Crystal record: Mn2FeCo4Ni5 (Pmm2)

The starting structure is that of MnNi3 (Pm-3m), with 4/9 of the Ni replaced by Co and 1/3 of the Mn replaced by Fe in one ordered arrangement.

Method
VASP relaxed the cell in PBEsol, with PBE PAW potentials (Mn_pv, Fe, Co, Ni), a 500 eV cutoff, Gaussian smearing of 0.1 eV. That geometry also served for r2SCAN (VASP). A copy was also relaxed with the machine-learned potential MACE-MPA-0.

Computing times, on virtual CPUs of a shared Intel Xeon server
Method | k-points | One run
PBEsol (VASP) | 10×10×3 | not given
r2SCAN (VASP) | 10×10×3 | not given
MACE-MPA-0 | n/a | under 1 s on 1 CPU
PBEsol+DMFT (w2dynamics) | 10×10×4 | 46 min on 16 CPUs
One run is the wall time to compute the 12-atom cell from scratch, at fixed geometry with those k-points, plus any analysis of its bands, orbitals and charges, which differs between methods. DMFT's k-points and times are for primitive cells, which can have fewer atoms, and one run covers its bands and all the iterations of its loop.

The formation energy's elemental references include antiferromagnetic fcc Mn. The spins were started parallel, and another order may lie lower. The k-mesh alone can make changes of about 3% in the density of states, so its trend here is hardly resolved.

Structure
data_Mn2FeCo4Ni5
_symmetry_space_group_name_H-M 'Pmm2'
_symmetry_Int_Tables_number 25
_cell_length_a 3.487
_cell_length_b 3.512
_cell_length_c 10.334
_cell_angle_alpha 90
_cell_angle_beta 90
_cell_angle_gamma 90
loop_
_atom_site_label
_atom_site_fract_x
_atom_site_fract_y
_atom_site_fract_z
Mn1 0 0 0.9979
Mn2 0 0 0.6677
Fe1 0 0 0.3341
Co1 0 0.5 0.8295
Co2 0.5 0 0.5025
Co3 0.5 0.5 0.6662
Co4 0.5 0 0.1685
Ni1 0.5 0 0.832
Ni2 0.5 0.5 0
Ni3 0 0.5 0.4992
Ni4 0 0.5 0.1685
Ni5 0.5 0.5 0.3339

Stability
At 0 K, MACE-MPA-0 finds no imaginary vibration in a supercell of 48 atoms.

Properties
Method | Formation energy (eV/atom) | Spin moment per atom (μB) | Volume per atom (Å³) | Bulk modulus (GPa)
PBEsol | −0.015 | 1.25 | 10.55 | n/a
MACE-MPA-0 | −0.045 | n/a | 11.34 | 179
r2SCAN | n/a | 1.66 | n/a | n/a

It has no band gap in PBEsol, and the states at the Fermi level are mainly Co d, Ni d and Mn d. Dynamical mean-field theory (PBEsol+DMFT in w2dynamics; U = 7.3 eV and J = 0.88 eV on Co d; U = 6.6 eV and J = 0.82 eV on Fe d; U = 6 eV and J = 0.76 eV on Mn d; U = 8.5 eV and J = 0.93 eV on Ni d) describes the paramagnet at 600 K. Such results depend on U and J. The paramagnet is a bad metal, in which d electrons of Mn and Fe scatter too strongly to form quasiparticles, so it has no mass enhancement. It has unscreened d moments of up to 3.1 μB.